Tetragonal Au4NF from first principles

This crystal was modelled from Au4NCl (I-4; itself made from Cu2S by substitution) by replacing Cl by F.

How was it computed?
VASP relaxed the cell in r2SCAN, with PBE PAW potentials (N, F, Au), a 520 eV cutoff, Gaussian smearing of 0.1 eV. A copy was also relaxed with PBEsol (Quantum ESPRESSO) and the machine-learned potential PET-MAD-S 1.6.

Computing times, on virtual CPUs of a shared Intel Xeon server
Method | k-points | One run
r2SCAN (VASP) | 10×10×10 | not given
r2SCAN (GPAW) | 10×10×10 | 5.3 min on 8 CPUs
PBEsol (Quantum ESPRESSO) | 10×10×10 | not given
PET-MAD-S 1.6 | n/a | under 1 s on 1 CPU
One run is the wall time to compute the 6-atom cell from scratch, at fixed geometry with those k-points, plus any analysis of its bands, orbitals and charges, which differs between methods.

A machine-learned potential finds that this structure, once disturbed, distorts and gains at least 140 meV per atom. The density of states is a broadened average over interpolated bands, and can be 20% or more from the value at the Fermi level itself.

Where are the atoms?
data_Au4NF
_symmetry_space_group_name_H-M 'I-4m2'
_symmetry_Int_Tables_number 119
_cell_length_a 7.1
_cell_length_b 7.1
_cell_length_c 4.027
_cell_angle_alpha 90
_cell_angle_beta 90
_cell_angle_gamma 90
loop_
_atom_site_label
_atom_site_fract_x
_atom_site_fract_y
_atom_site_fract_z
N1 0.5 0 0.25
F1 0 0 0.5
Au1 0 0.2646 0.0664

What is known of its stability?
At 0 K, PET-MAD-S 1.6 finds it unstable, with imaginary vibration at the zone centre (down to 65i cm⁻¹). In r2SCAN it is unstable against its elements.

What does the calculation predict?
Formation energy (eV/atom): r2SCAN gives 0.390, PBEsol gives 0.460, PET-MAD-S 1.6 gives 0.384
Volume per atom (Å³): r2SCAN gives 16.92, PBEsol gives 16.46, PET-MAD-S 1.6 gives 16.98
Density of states at E_F (states/eV per atom): r2SCAN gives 0.30, PBEsol gives 0.34

It has no band gap in r2SCAN. In GPAW, r2SCAN gives a formation energy of 0.440 eV/atom.